Relaxed structures: Mn4AuC2As

One point defect at a time was put into Mn4AuC2As: C vacancy; Mn vacancy (site 2 of 2). The perfect cell has 32 atoms. Its lattice was held, and the atoms relaxed.

A neutral C vacancy in Mn4AuC2As (P-6m2), 32-atom cell, spin-polarized, relaxed in r2SCAN:
{"group": "P3m1", "cell": {"a": 5.979, "c": 12.22}, "sites": [["As", "1b", "1/3", "2/3", 0.5019], ["As", "3d", 0.3329, 0.1664, 0.5015], ["Au", "1c", "2/3", "1/3", 0.9962], ["Au", "3d", 0.1672, 0.3343, 0.0002], ["C", "1a", 0, 0, 0.7387], ["C", "3d", 0.0008, 0.5004, 0.2621], ["C", "3d", 0.5003, 0.0006, 0.7382], ["Mn", "1b", "1/3", "2/3", 0.1813], ["Mn", "1b", "1/3", "2/3", 0.8205], ["Mn", "1c", "2/3", "1/3", 0.3486], ["Mn", "1c", "2/3", "1/3", 0.6509], ["Mn", "3d", 0.1665, 0.333, 0.6511], ["Mn", "3d", 0.1702, 0.3403, 0.3524], ["Mn", "3d", 0.3324, 0.1662, 0.8201], ["Mn", "3d", 0.3417, 0.1709, 0.1745]]}

A neutral C vacancy in Mn4AuC2As (P-6m2), 32-atom cell, spin-polarized, relaxed in PBEsol:
{"group": "P3m1", "cell": {"a": 5.913, "c": 11.818}, "sites": [["As", "1b", "1/3", "2/3", 0.4976], ["As", "3d", 0.3317, 0.1659, 0.4991], ["Au", "1c", "2/3", "1/3", 0.9978], ["Au", "3d", 0.1668, 0.3336, 0.0009], ["C", "1a", 0, 0, 0.7379], ["C", "3d", 0.0005, 0.5002, 0.7383], ["C", "3d", 0.0014, 0.5007, 0.2627], ["Mn", "1b", "1/3", "2/3", 0.1868], ["Mn", "1b", "1/3", "2/3", 0.8172], ["Mn", "1c", "2/3", "1/3", 0.3482], ["Mn", "1c", "2/3", "1/3", 0.6508], ["Mn", "3d", 0.1666, 0.3332, 0.6505], ["Mn", "3d", 0.1701, 0.3402, 0.3526], ["Mn", "3d", 0.3329, 0.1665, 0.817], ["Mn", "3d", 0.3376, 0.1688, 0.1797]]}

A neutral C vacancy in Mn4AuC2As (P-6m2), 32-atom cell, spin-polarized, relaxed in r2SCAN+rVV10:
{"group": "P3m1", "cell": {"a": 5.958, "c": 12.137}, "sites": [["As", "1b", "1/3", "2/3", 0.5018], ["As", "3d", 0.3328, 0.1664, 0.5017], ["Au", "1c", "2/3", "1/3", 0.9963], ["Au", "3d", 0.1672, 0.3343, 0.0001], ["C", "1a", 0, 0, 0.7387], ["C", "3d", 0.0008, 0.5004, 0.2618], ["C", "3d", 0.5003, 0.0005, 0.7384], ["Mn", "1b", "1/3", "2/3", 0.1807], ["Mn", "1b", "1/3", "2/3", 0.8207], ["Mn", "1c", "2/3", "1/3", 0.349], ["Mn", "1c", "2/3", "1/3", 0.6509], ["Mn", "3d", 0.1665, 0.333, 0.6509], ["Mn", "3d", 0.1699, 0.3398, 0.3526], ["Mn", "3d", 0.3323, 0.1662, 0.8203], ["Mn", "3d", 0.3406, 0.1703, 0.1744]]}

A neutral Mn vacancy (site 2 of 2) in Mn4AuC2As (P-6m2), 32-atom cell, spin-polarized, relaxed in r2SCAN:
{"group": "P3m1", "cell": {"a": 5.979, "c": 12.22}, "sites": [["As", "1a", 0, 0, 0.4992], ["As", "3d", 0.5039, 0.0079, 0.5005], ["Au", "1b", "1/3", "2/3", 0.0033], ["Au", "3d", 0.3311, 0.1655, 0.9992], ["C", "1c", "2/3", "1/3", 0.2576], ["C", "1c", "2/3", "1/3", 0.741], ["C", "3d", 0.1668, 0.3336, 0.7397], ["C", "3d", 0.1724, 0.3448, 0.2626], ["Mn", "1a", 0, 0, 0.8218], ["Mn", "1b", "1/3", "2/3", 0.355], ["Mn", "1b", "1/3", "2/3", 0.6504], ["Mn", "3d", 0.0025, 0.5012, 0.8225], ["Mn", "3d", 0.0048, 0.5024, 0.179], ["Mn", "3d", 0.3185, 0.1592, 0.3403], ["Mn", "3d", 0.3335, 0.1667, 0.6526]]}

A neutral Mn vacancy (site 2 of 2) in Mn4AuC2As (P-6m2), 32-atom cell, spin-polarized, relaxed in PBEsol:
{"group": "P3m1", "cell": {"a": 5.913, "c": 11.818}, "sites": [["As", "1a", 0, 0, 0.4978], ["As", "3d", 0.5013, 0.0026, 0.499], ["Au", "1b", "1/3", "2/3", 0.0027], ["Au", "3d", 0.3316, 0.1658, 0.0021], ["C", "1c", "2/3", "1/3", 0.2589], ["C", "1c", "2/3", "1/3", 0.7398], ["C", "3d", 0.1664, 0.3328, 0.7394], ["C", "3d", 0.1684, 0.3367, 0.2602], ["Mn", "1a", 0, 0, 0.8177], ["Mn", "1b", "1/3", "2/3", 0.351], ["Mn", "1b", "1/3", "2/3", 0.6503], ["Mn", "3d", 0.001, 0.5005, 0.8191], ["Mn", "3d", 0.0058, 0.5029, 0.1862], ["Mn", "3d", 0.3199, 0.16, 0.3424], ["Mn", "3d", 0.3334, 0.1667, 0.6514]]}

A neutral Mn vacancy (site 2 of 2) in Mn4AuC2As (P-6m2), 32-atom cell, spin-polarized, relaxed in r2SCAN+rVV10:
{"group": "P3m1", "cell": {"a": 5.958, "c": 12.137}, "sites": [["As", "1a", 0, 0, 0.4992], ["As", "3d", 0.5038, 0.0076, 0.5004], ["Au", "1b", "1/3", "2/3", 0.0026], ["Au", "3d", 0.3301, 0.1651, 0.0001], ["C", "1c", "2/3", "1/3", 0.2578], ["C", "1c", "2/3", "1/3", 0.741], ["C", "3d", 0.1668, 0.3335, 0.7397], ["C", "3d", 0.172, 0.3441, 0.262], ["Mn", "1a", 0, 0, 0.8219], ["Mn", "1b", "1/3", "2/3", 0.3549], ["Mn", "1b", "1/3", "2/3", 0.6501], ["Mn", "3d", 0.0021, 0.5011, 0.8229], ["Mn", "3d", 0.004, 0.502, 0.1784], ["Mn", "3d", 0.3187, 0.1593, 0.341], ["Mn", "3d", 0.3335, 0.1668, 0.6522]]}
